Relaxed structures: TiPt2NiSi4

A uniaxial stress strained TiPt2NiSi4 along [010]. Positive strain is tensile. Indices refer to the conventional cell of the ordered crystal (Pm). The atoms and the rest of the lattice relaxed, so that the only stress is the imposed one.

TiPt2NiSi4 (Pm), +0.75% uniaxial strain along [010], relaxed in PBE (Quantum ESPRESSO):
{"group": "Pm", "cell": {"a": 5.496, "b": 3.536, "c": 6.107, "beta": 90.83}, "sites": [["Ni", "1b", 0.4893, 0.5, 0.6937], ["Pt", "1a", 0.5016, 0, 0.302], ["Pt", "1b", 0.9934, 0.5, 0.8227], ["Si", "1a", 0.1763, 0, 0.5853], ["Si", "1a", 0.6616, 0, 0.9018], ["Si", "1b", 0.3508, 0.5, 0.0605], ["Si", "1b", 0.8183, 0.5, 0.4425], ["Ti", "1a", 0.0087, 0, 0.1917]]}

TiPt2NiSi4 (Pm), +1.5% uniaxial strain along [010], relaxed in PBE (Quantum ESPRESSO):
{"group": "Pm", "cell": {"a": 5.483, "b": 3.562, "c": 6.09, "beta": 90.84}, "sites": [["Ni", "1b", 0.4892, 0.5, 0.6939], ["Pt", "1a", 0.5018, 0, 0.3014], ["Pt", "1b", 0.9932, 0.5, 0.8226], ["Si", "1a", 0.1769, 0, 0.5867], ["Si", "1a", 0.6613, 0, 0.9005], ["Si", "1b", 0.3509, 0.5, 0.0618], ["Si", "1b", 0.8177, 0.5, 0.4414], ["Ti", "1a", 0.0089, 0, 0.1916]]}

TiPt2NiSi4 (Pm), +2.25% uniaxial strain along [010], relaxed in PBE (Quantum ESPRESSO):
{"group": "Pm", "cell": {"a": 5.469, "b": 3.588, "c": 6.074, "beta": 90.84}, "sites": [["Ni", "1b", 0.489, 0.5, 0.6943], ["Pt", "1a", 0.502, 0, 0.3008], ["Pt", "1b", 0.9931, 0.5, 0.8224], ["Si", "1a", 0.1776, 0, 0.5882], ["Si", "1a", 0.661, 0, 0.8993], ["Si", "1b", 0.3509, 0.5, 0.0632], ["Si", "1b", 0.8171, 0.5, 0.4403], ["Ti", "1a", 0.0092, 0, 0.1915]]}

TiPt2NiSi4 (Pm), +2.25% uniaxial strain along [010], other dimensions held, relaxed in PBE (Quantum ESPRESSO):
{"group": "Pm", "cell": {"a": 5.51, "b": 3.588, "c": 6.124, "beta": 90.82}, "sites": [["Ni", "1b", 0.4902, 0.5, 0.6961], ["Pt", "1a", 0.5008, 0, 0.2997], ["Pt", "1b", 0.9943, 0.5, 0.8212], ["Si", "1a", 0.1781, 0, 0.5871], ["Si", "1a", 0.6627, 0, 0.9006], ["Si", "1b", 0.3499, 0.5, 0.0621], ["Si", "1b", 0.8157, 0.5, 0.4411], ["Ti", "1a", 0.0084, 0, 0.1922]]}
